Computed properties of Zr6RuGa2 (P-62m)

The starting structure is a calculated one from the Alexandria database (agm002151913).

Structure relaxed by r2SCAN in our DFT code. Relaxed separately: the hybrid HSE06 (our DFT code), PBEsol (our DFT code) and the machine-learned potential SevenNet-l3i5.

Computing times, on virtual CPUs of a shared AMD EPYC server
Method | k-points | One run
r2SCAN (our DFT code) | 5×5×10 | 62 s on 1 CPU
r2SCAN (VASP) | 5×5×10 | not given
PBEsol (our DFT code) | 5×5×10 | 35 s on 1 CPU
SCAN (VASP) | 5×5×10 | not given
OFR2 (VASP) | 5×5×10 | not given
HSEsol (our DFT code) | 5×5×10 | 67 s on 8 CPUs
HSE06 (our DFT code) | 5×5×10 | 54 s on 8 CPUs
SevenNet-l3i5 | n/a | under 1 s on 1 CPU
PBEsol+DMFT (w2dynamics) | 10×6×6 | not given
One run is the wall time to compute the 9-atom cell from scratch, at fixed geometry with those k-points, plus any analysis of its bands, orbitals and charges, which differs between methods. DMFT's k-points and times are for primitive cells, which can have fewer atoms, and one run covers its bands and all the iterations of its loop.

HSE06 tends to make a metal's bands too wide and its moments too large, so a GGA is often nearer to measurement. The density of states is a broadened average over interpolated bands, and can be 20% or more from the value at the Fermi level itself.

data_Zr6RuGa2
_symmetry_space_group_name_H-M 'P-62m'
_symmetry_Int_Tables_number 189
_cell_length_a 7.896
_cell_length_b 7.896
_cell_length_c 3.381
_cell_angle_alpha 90
_cell_angle_beta 90
_cell_angle_gamma 120
loop_
_atom_site_label
_atom_site_fract_x
_atom_site_fract_y
_atom_site_fract_z
Ga1 0.3333 0.6667 0.5
Zr1 0 0.4041 0
Zr2 0 0.7418 0.5
Ru1 0 0 0

At 0 K, PBEsol finds no imaginary vibration at the zone centre.

Property | Method and value
Formation energy (eV/atom) | r2SCAN gives −0.483, HSE06 gives −0.494, PBEsol gives −0.457, SevenNet-l3i5 gives −0.423
Volume per atom (Å³) | r2SCAN gives 20.28, HSE06 gives 20.22, PBEsol gives 19.62, SevenNet-l3i5 gives 20.69
Bulk modulus (GPa) | r2SCAN gives 115, HSE06 gives 116, PBEsol gives 119, SevenNet-l3i5 gives 101
Density of states at E_F (states/eV per atom) | r2SCAN gives 0.97, HSE06 gives 0.79, PBEsol gives 0.99
Shear modulus (GPa) | r2SCAN gives 53, HSE06 gives 56, PBEsol gives 51, SevenNet-l3i5 gives 21
Debye temperature from elasticity (K) | r2SCAN gives 330, HSE06 gives 342, PBEsol gives 324, SevenNet-l3i5 gives 213

It has no band gap in r2SCAN, and the states at the Fermi level are mainly Zr d. It has none in HSEsol or HSE06 either. Dynamical mean-field theory (PBEsol+DMFT in w2dynamics; U = 4.7 eV and J = 0.62 eV on Ru d) describes the paramagnet at 600 K. Such results depend on U and J. The paramagnet is a Fermi liquid. It has a mass enhancement of 1.0 and no large unscreened d moment.